Relaxed structures: PbGeCSi

The amount of P in PbGeCSi was varied, by putting it in place of one C atom in cells of 28 and 16 atoms. In each cell the atoms and the lattice relaxed.

P substituting for C in PbGeCSi (R3m), 14.3% P, relaxed in PBE (GPAW):
{"group": "R3", "cell": {"a": 10.391, "c": 19.16}, "sites": [["C", "9b", 0.0442, 0.2333, 0.198], ["C", "9b", 0.1437, 0.7086, 0.5297], ["Ge", "3a", 0, 0, 0.0077], ["Ge", "9b", 0.0501, 0.2445, 0.6766], ["Ge", "9b", 0.1424, 0.7156, 0.0057], ["P", "3a", 0, 0, 0.5267], ["Pb", "3a", 0, 0, 0.1549], ["Pb", "9b", 0.0427, 0.2378, 0.8218], ["Pb", "9b", 0.1193, 0.7205, 0.1497], ["Si", "3a", 0, 0, 0.6443], ["Si", "9b", 0.0488, 0.2386, 0.2962], ["Si", "9b", 0.1431, 0.7126, 0.6279]]}

P substituting for C in PbGeCSi (R3m), 25% P, relaxed in PBE (GPAW):
{"group": "R3m", "cell": {"a": 7.935, "c": 19.394}, "sites": [["C", "9b", 0.0005, 0.5003, 0.1115], ["Ge", "3a", 0, 0, 0.6336], ["Ge", "9b", 0.1703, 0.3405, 0.9695], ["P", "3a", 0, 0, 0.1157], ["Pb", "3a", 0, 0, 0.4866], ["Pb", "9b", 0.0323, 0.5161, 0.4925], ["Si", "3a", 0, 0, 0.0003], ["Si", "9b", 0.1692, 0.3384, 0.3477]]}
